Relaxed structures: PtPdGeSi

The amount of Cu in PtPdGeSi was varied, by putting it in place of one Pt atom in cells of 32 and 16 atoms. In each cell the atoms and the lattice relaxed.

Cu substituting for Pt in PtPdGeSi (P21/m), 12.5% Cu, relaxed in PBE:
32
Lattice="-5.6991 0 -6.1804 5.725 0 -6.2055 5.7121 -7.2147 -0.0125" pbc="T T T"
Pt 0.041 -0.892 -11.07
Pd 2.856 -4.547 -10.404
Si 6.785 -6.313 -9.769
Si 1.058 -2.716 -9.776
Si 4.69 -4.498 -8.8
Si -1.022 -0.913 -8.788
Pd 2.843 -6.313 -8.151
Pd 8.694 -6.313 -8.172
Pd 2.893 -2.725 -8.192
Pt 5.709 -6.313 -7.512
Pt -0.007 -2.751 -7.494
Pt 5.705 -2.66 -7.507
Ge 1.796 -4.511 -6.703
Ge 7.532 -4.506 -6.728
Ge -3.916 -0.9 -6.691
Ge 1.82 -0.905 -6.715
Ge 3.926 -6.313 -5.698
Ge 9.68 -6.313 -5.726
Ge -1.8 -2.715 -5.678
Ge 3.912 -2.696 -5.691
Pt 0.028 -4.519 -4.877
Pt 5.74 -4.493 -4.934
Pt 0.028 -0.918 -4.922
Pd 2.83 -4.515 -4.212
Pd -2.882 -0.896 -4.2
Pd 2.843 -0.864 -4.211
Si 6.724 -6.313 -3.588
Si 1.045 -2.695 -3.583
Si 4.685 -4.533 -2.644
Si -1.027 -0.878 -2.632
Pd 2.88 -2.686 -1.999
Cu 5.72 -6.313 -1.306

Cu substituting for Pt in PtPdGeSi (P21/m), 25% Cu, relaxed in PBE:
16
Lattice="-5.6681 3.6172 0.0055 5.6681 3.6172 -0.0055 0.0052 -3.6172 -6.1988" pbc="T T T"
Ge -1.8 0.904 -5.7
Ge 3.928 0.904 -5.699
Pt 0.018 -0.903 -4.913
Pt 0.018 2.712 -4.913
Pd -2.861 2.718 -4.202
Pd 2.807 2.708 -4.207
Si -4.621 0.904 -3.594
Si 0.986 0.904 -3.548
Si -1.02 2.698 -2.617
Si 4.648 2.727 -2.622
Pd -2.725 0.904 -1.96
Pd 2.793 0.904 -1.966
Cu 0.014 0.904 -1.281
Pt -0.026 4.522 -1.33
Ge -3.894 2.687 -0.517
Ge 1.774 2.738 -0.523
